Relaxed structures: Sr3Rh2Cu

One point defect at a time was put into Sr3Rh2Cu: Cu interstitial; Rh interstitial. The perfect cell has 24 atoms. Its lattice was held, and the atoms relaxed.

A neutral Cu interstitial in Sr3Rh2Cu (R-3c), 24-atom cell, relaxed in r2SCAN:
25
Lattice="4.3224 7.4866 0 4.3224 -7.4866 0 -4.3224 2.4955 -9.9463" pbc="T T T"
Rh 0.118 0.129 -9.889
Cu 4.004 2.526 -9.933
Sr 1.515 -2.528 -8.686
Sr 1.376 7.42 -8.707
Sr 1.391 2.474 -8.345
Cu -0.103 -0.095 -7.455
Rh 4.403 2.423 -7.505
Rh 0.006 5.028 -7.427
Sr 2.875 -0.012 -6.216
Sr -1.539 2.502 -6.193
Sr 2.936 4.909 -6.24
Rh 0.029 0.024 -5.006
Cu -0.031 4.855 -4.978
Rh 4.219 2.529 -4.928
Sr 5.769 -0.054 -4.088
Sr 1.375 -2.448 -3.747
Sr 1.415 2.406 -3.726
Rh 4.375 -2.329 -2.543
Cu 4.508 2.235 -2.5
Rh -0.271 -0.022 -2.436
Sr 2.867 4.852 -1.285
Sr 3.012 -4.765 -1.243
Sr 2.768 -0.082 -1.201
Cu 5.856 0.161 -1.243
Rh 4.439 2.25 -0.051

A neutral Cu interstitial in Sr3Rh2Cu (R-3c), 24-atom cell, relaxed in PBEsol:
25
Lattice="4.2574 7.3741 0 4.2574 -7.3741 0 -4.2574 2.458 -9.9144" pbc="T T T"
Rh 0.155 0.178 -9.87
Cu 3.931 2.454 -9.904
Sr 1.487 -2.473 -8.653
Sr 1.366 7.304 -8.677
Sr 1.396 2.466 -8.303
Rh 4.357 2.402 -7.483
Cu -0.094 -0.073 -7.444
Rh 0.007 4.979 -7.394
Sr 2.843 0.008 -6.197
Sr -1.5 2.484 -6.2
Sr 2.901 4.86 -6.193
Rh 0.051 0.037 -4.999
Rh 4.159 2.516 -4.91
Cu -0.016 4.798 -4.949
Sr 5.695 -0.016 -4.09
Sr 1.372 -2.406 -3.74
Sr 1.385 2.377 -3.716
Rh 4.334 -2.235 -2.523
Cu 4.418 2.173 -2.489
Rh -0.3 -0.036 -2.437
Sr 2.865 4.718 -1.291
Sr 2.944 -4.732 -1.239
Sr 2.654 -0.076 -1.187
Cu 5.668 -0.015 -1.239
Rh 4.376 2.18 -0.042

A neutral Rh interstitial in Sr3Rh2Cu (R-3c), 24-atom cell, relaxed in r2SCAN:
25
Lattice="4.3224 7.4866 0 4.3224 -7.4866 0 -4.3224 2.4955 -9.9463" pbc="T T T"
Rh 0.095 0.152 -9.877
Cu 3.992 2.516 -9.934
Sr 1.505 -2.541 -8.67
Sr 1.382 7.421 -8.704
Sr 1.412 2.466 -8.366
Cu -0.086 -0.132 -7.457
Rh 4.441 2.416 -7.5
Rh -0.011 5.047 -7.417
Sr 2.882 0 -6.216
Sr -1.522 2.486 -6.201
Sr 2.914 4.916 -6.232
Rh 0.054 0.018 -5.016
Cu -0.071 4.851 -4.976
Rh 4.194 2.559 -4.933
Sr 5.752 -0.039 -4.067
Sr 1.369 -2.463 -3.763
Sr 1.413 2.412 -3.729
Rh 4.406 -2.337 -2.555
Rh -0.271 -0.009 -2.476
Cu 4.505 2.219 -2.499
Sr 2.86 4.839 -1.275
Sr 3.022 -4.748 -1.243
Sr 2.76 -0.094 -1.212
Rh 5.866 0.178 -1.243
Rh 4.45 2.257 -0.011

A neutral Rh interstitial in Sr3Rh2Cu (R-3c), 24-atom cell, relaxed in PBEsol:
25
Lattice="4.2574 7.3741 0 4.2574 -7.3741 0 -4.2574 2.458 -9.9144" pbc="T T T"
Cu 3.9 2.457 -9.899
Rh 0.14 0.223 -9.85
Sr 1.38 7.307 -8.66
Sr 1.485 -2.498 -8.629
Sr 1.428 2.441 -8.285
Rh 4.402 2.382 -7.477
Cu -0.067 -0.116 -7.435
Rh -0.008 4.993 -7.406
Sr 2.842 0.006 -6.197
Sr -1.482 2.467 -6.204
Sr 2.877 4.866 -6.189
Rh 0.071 0.031 -4.987
Cu -0.067 4.8 -4.958
Rh 4.12 2.545 -4.916
Sr 5.658 -0.001 -4.108
Sr 1.352 -2.421 -3.764
Sr 1.381 2.391 -3.733
Rh 4.38 -2.226 -2.543
Rh -0.378 -0.013 -2.469
Cu 4.435 2.148 -2.494
Sr 2.87 4.687 -1.265
Sr 2.979 -4.673 -1.239
Sr 2.625 -0.087 -1.214
Rh 5.698 0.037 -1.239
Rh 4.436 2.124 -0.009
